Relaxed structures: HfZr6CN6

Biaxial strain was applied to HfZr6CN6 in the (100) plane. Positive strain is tensile. Indices refer to the conventional cell of the ordered crystal (Cm). The atoms and the rest of the lattice relaxed, so that the only stress is the imposed one.

HfZr6CN6 (Cm), -1.5% biaxial strain in the (100) plane, relaxed in LDA (VASP):
{"group": "Cm", "cell": {"a": 10.256, "b": 4.465, "c": 7.072, "beta": 98.46}, "sites": [["C", "2a", 0.2136, 0.5, 0.146], ["Hf", "2a", 0.1444, 0.5, 0.4276], ["N", "2a", 0.0723, 0.5, 0.7107], ["N", "2a", 0.1436, 0, 0.4315], ["N", "2a", 0.2848, 0, 0.8546], ["N", "2a", 0.3543, 0.5, 0.5692], ["N", "2a", 0.4324, 0, 0.2897], ["N", "2a", 0.499, 0.5, 0.9984], ["Zr", "2a", 0.0013, 0.5, 0.002], ["Zr", "2a", 0.0695, 0, 0.7147], ["Zr", "2a", 0.2147, 0, 0.1423], ["Zr", "2a", 0.2841, 0.5, 0.8581], ["Zr", "2a", 0.3583, 0, 0.5723], ["Zr", "2a", 0.4278, 0.5, 0.2829]]}

HfZr6CN6 (Cm), -0.75% biaxial strain in the (100) plane, relaxed in LDA (VASP):
{"group": "Cm", "cell": {"a": 10.208, "b": 4.499, "c": 7.126, "beta": 98.3}, "sites": [["C", "2a", 0.2136, 0.5, 0.1461], ["Hf", "2a", 0.1444, 0.5, 0.4274], ["N", "2a", 0.0723, 0.5, 0.7107], ["N", "2a", 0.1437, 0, 0.4315], ["N", "2a", 0.2848, 0, 0.8546], ["N", "2a", 0.3543, 0.5, 0.569], ["N", "2a", 0.4323, 0, 0.2898], ["N", "2a", 0.4991, 0.5, 0.9984], ["Zr", "2a", 0.0011, 0.5, 0.002], ["Zr", "2a", 0.0695, 0, 0.7148], ["Zr", "2a", 0.2147, 0, 0.1422], ["Zr", "2a", 0.2841, 0.5, 0.8583], ["Zr", "2a", 0.3583, 0, 0.5724], ["Zr", "2a", 0.428, 0.5, 0.2829]]}

HfZr6CN6 (Cm), +0.75% biaxial strain in the (100) plane, relaxed in LDA (VASP):
{"group": "Cm", "cell": {"a": 10.114, "b": 4.567, "c": 7.234, "beta": 98.0}, "sites": [["C", "2a", 0.2137, 0.5, 0.1462], ["Hf", "2a", 0.1444, 0.5, 0.4269], ["N", "2a", 0.0722, 0.5, 0.7108], ["N", "2a", 0.1437, 0, 0.4315], ["N", "2a", 0.2847, 0, 0.8546], ["N", "2a", 0.3543, 0.5, 0.5686], ["N", "2a", 0.4322, 0, 0.2901], ["N", "2a", 0.4992, 0.5, 0.9983], ["Zr", "2a", 0.0006, 0.5, 0.0019], ["Zr", "2a", 0.0696, 0, 0.715], ["Zr", "2a", 0.2148, 0, 0.1421], ["Zr", "2a", 0.2841, 0.5, 0.8587], ["Zr", "2a", 0.3581, 0, 0.5724], ["Zr", "2a", 0.4284, 0.5, 0.283]]}

HfZr6CN6 (Cm), +1.5% biaxial strain in the (100) plane, relaxed in LDA (VASP):
{"group": "Cm", "cell": {"a": 10.073, "b": 4.601, "c": 7.288, "beta": 97.92}, "sites": [["C", "2a", 0.2138, 0.5, 0.1463], ["Hf", "2a", 0.1444, 0.5, 0.4266], ["N", "2a", 0.0721, 0.5, 0.7109], ["N", "2a", 0.1437, 0, 0.4315], ["N", "2a", 0.2847, 0, 0.8545], ["N", "2a", 0.3543, 0.5, 0.5684], ["N", "2a", 0.4322, 0, 0.2902], ["N", "2a", 0.4993, 0.5, 0.9983], ["Zr", "2a", 0.0004, 0.5, 0.0018], ["Zr", "2a", 0.0696, 0, 0.7151], ["Zr", "2a", 0.2148, 0, 0.1421], ["Zr", "2a", 0.284, 0.5, 0.8589], ["Zr", "2a", 0.3581, 0, 0.5724], ["Zr", "2a", 0.4286, 0.5, 0.2831]]}

HfZr6CN6 (Cm), +1.5% biaxial strain in the (100) plane, other dimensions held, relaxed in LDA (VASP):
{"group": "Cm", "cell": {"a": 10.163, "b": 4.601, "c": 7.288, "beta": 98.26}, "sites": [["C", "2a", 0.2137, 0.5, 0.1463], ["Hf", "2a", 0.1446, 0.5, 0.4265], ["N", "2a", 0.0722, 0.5, 0.7106], ["N", "2a", 0.1437, 0, 0.4316], ["N", "2a", 0.2847, 0, 0.8545], ["N", "2a", 0.3542, 0.5, 0.5686], ["N", "2a", 0.4323, 0, 0.2902], ["N", "2a", 0.4991, 0.5, 0.9982], ["Zr", "2a", 0.0006, 0.5, 0.002], ["Zr", "2a", 0.0695, 0, 0.7151], ["Zr", "2a", 0.2148, 0, 0.142], ["Zr", "2a", 0.2839, 0.5, 0.859], ["Zr", "2a", 0.3582, 0, 0.5725], ["Zr", "2a", 0.4284, 0.5, 0.2829]]}
